Magnetic moments of Pb3Co2Ge4O14 (P1)

The starting structure is that of Pb3Ga2Ge4O14 (P321), with Ga replaced by Co.

Method
VASP relaxed the atoms and the lattice in PBE+U, with PBE PAW potentials (O, Co, Ge_d, Pb_d), a 520 eV cutoff, Gaussian smearing of 0.05 eV, U = 3.32 eV on Co d and 3×3×5 k-points along the computed cell's own vectors. r2SCAN was run once at that geometry, with no U, from the same starting spins. The spins are collinear and spin–orbit coupling is left out, so no moment has an orbital part. An atom's moment is the part within a sphere round it, so the atoms' moments needn't add up to the cell's. In a test, such moments on V to Ni lay typically 0.2 to 0.4 μB from measured ordered moments. In a test, a search of spin orders like the one below ended with antiparallel spins for three in four known antiferromagnets, and with parallel ones for seven in eight ferromagnets.

Computing times, on virtual CPUs of a shared Intel Xeon server
Method | k-points | Work | Runs | Total CPU time
PBE+U (VASP) | 3×3×5 | 1 cell of 23 atoms, relaxed | 60 | 55 h
r2SCAN (VASP) | 3×3×5 | 1 cell of 23 atoms, fixed geometry | 1 | 79 min
A total includes any relaxation, mostly from another method's geometry, and further runs for band edges, spin states, other properties or references, whose cells and meshes can differ.

The relaxed crystal lies within 0.1 Å of the higher symmetry C2. In a test of crystals so near a higher symmetry, about one in twenty had stopped over 1 meV per atom short of its minimum. The PBE+U formation energy is against the pure elements, each relaxed by the same method but with no U on Co. It includes the fitted corrections of Wang et al. (2021) that the Materials Project uses: −0.687 eV for each O and −1.638 eV for each Co. In a test on known compounds, such values lay typically 0.05 eV per atom from measured enthalpies, and over 0.18 in one case of ten. It doesn't show whether the crystal is stable against other compounds.

Results
Property | Method and value
Net spin moment of the 23-atom cell | PBE+U gives 8.00 μB, r2SCAN gives 8.00 μB
Formation energy | PBE+U gives −1.780 eV/atom
Volume | PBE+U gives 14.06 Å³ per atom

In PBE+U the state given has parallel spins, and a gap at the computed k-points. Its spins started with sizes of 4 μB on Co. The crystal was first relaxed from a start with parallel spins, and one other pattern of signs was then tried at that geometry. The first state was taken further. The other had antiparallel spins that cancel, and lay 55 meV per atom of Co above it. An order that wasn't tried may lie lower. While the symmetry was kept, the lowest of these states had partly filled d levels and no gap. So it was relaxed again with no symmetry, which lets the d orbitals fill otherwise. That lowered it by 36 meV per atom, and gave the structure and values here. The orders weren't compared again. Any distortions of under 0.02 Å were then averaged out. The crystal started in the space group P321 and ended in P1. That change may belong to this one state at 0 K, and need not be seen in a sample.

Structure
The crystal is triclinic, P1 (No. 1), with a = 4.943 Å, b = 8.636 Å, c = 8.643 Å, α = 61.2°, β = 89.8°, γ = 89.8°. These and the sites are of the conventional cell, and the computed one has 23 atoms.

Element | Site | Position | Spin moment in PBE+U (μB) | Spin moment in r2SCAN (μB)
O | 1a | 0.1594, 0.6711, 0.6347 | 0.39 | 0.43
O | 1a | 0.3336, 0.5577, 0.2793 | 0.11 | 0.12
O | 1a | 0.3510, 0.3061, 0.1519 | 0.12 | 0.12
O | 1a | 0.7702, 0.7945, 0.0895 | 0.01 | 0.01
O | 1a | 0.7711, 0.1116, 0.7950 | 0.01 | 0.01
O | 1a | 0.6481, 0.8516, 0.6900 | 0.11 | 0.12
O | 1a | 0.2345, 0.8851, 0.9077 | 0.01 | 0.01
O | 1a | 0.6686, 0.4419, 0.8334 | 0.15 | 0.16
O | 1a | 0.6697, 0.7210, 0.4423 | 0.11 | 0.11
O | 1a | 0.7676, 0.0916, 0.1155 | 0.01 | 0.01
O | 1a | 0.2324, 0.9103, 0.2052 | 0.01 | 0.01
O | 1a | 0.3329, 0.1710, 0.5594 | 0.14 | 0.16
O | 1a | 0.8434, 0.3656, 0.3286 | 0.38 | 0.43
O | 1a | 0.2314, 0.2053, 0.8890 | 0.01 | 0.01
Co | 1a | 0.5042, 0.6531, 0.6751 | 2.97 | 2.92
Co | 1a | 0.4986, 0.3251, 0.3466 | 2.98 | 2.92
Ge | 1a | 0.5041, 0.2480, 0.0006 | 0.02 | 0.02
Ge | 1a | 0.0013, 0.0003, 0.9997 | 0.00 | 0.00
Ge | 1a | 0.4974, 0.0010, 0.7516 | 0.02 | 0.02
Ge | 1a | 0.5018, 0.7542, 0.2459 | 0.02 | 0.01
Pb | 1a | 0.0229, 0.5652, 0.0451 | 0.01 | 0.01
Pb | 1a | 0.9802, 0.9544, 0.4346 | 0.01 | 0.01
Pb | 1a | 0.0025, 0.4044, 0.5941 | 0.01 | 0.01